Ir4As4Se3S (R3)

This crystal was built from IrBiSe (P213) by replacing 25% of the Se by S in an ordered pattern, then replacing Bi by As.

Method
Structure relaxed by HSE06 in our DFT code. Relaxed separately: r2SCAN (our DFT code) and the machine-learned potential PET-OMAD-S.

Computing times, on virtual CPUs of a shared AMD EPYC server
Method | k-points | One run
HSE06 (our DFT code) | 3×3×3 | 54 s on 2 CPUs
r2SCAN (our DFT code) | 4×4×4 | 35 s on 1 CPU
SCAN+rVV10 (VASP) | 4×4×4 | not given
mBJ (VASP) | 4×4×4 | not given
M06 (VASP) | 2×2×2 | not given
PET-OMAD-S | n/a | under 1 s on 1 CPU
One run is the wall time to compute the 12-atom cell from scratch, at fixed geometry with those k-points, plus any analysis of its bands, orbitals and charges, which differs between methods. Semilocal runs correct the energies, forces and stresses of HSE06 (our DFT code) for a coarse k-mesh, and a single run's time leaves them out.

Spin-orbit coupling is left out of the properties listed below, though the crystal holds Ir. The formation energy's elemental references include the S8 molecule. The HSE06 k-mesh is coarse, which can put its gap about 0.05 eV off.

Structure
The crystal is trigonal, R3 (No. 146, hexagonal axes), with a = 8.324 Å, c = 10.286 Å. Its sites are S 3a (0, 0, 0.6133); Se 9b (0.2561, 0.2443, 0.1283); Ir 3a (0, 0, 0.9970), 9b (0.4979, 0.0025, 0.0005); As 3a (0, 0, 0.3852), 9b (0.4144, 0.0875, 0.2061).

Properties
Band gap (eV): HSE06 gives 2.16, r2SCAN gives 1.65
Formation energy (eV/atom): HSE06 gives −0.731, r2SCAN gives −0.627, PET-OMAD-S gives −0.550
Volume per atom (Å³): HSE06 gives 17.14, r2SCAN gives 17.42, PET-OMAD-S gives 17.15
Bulk modulus (GPa): PET-OMAD-S gives 161
Harmonic-mean electron mass (m_e): r2SCAN gives 0.748
Harmonic-mean hole mass (m_e): r2SCAN gives 0.47

In HSE06 the gap is indirect. M06 typically makes a semiconductor's gap 0.5 eV too wide. The hybrid M06 in the program VASP disagrees on the band gap, giving 3.19 eV.

Stability
At 0 K, HSE06 finds no imaginary vibration at the zone centre.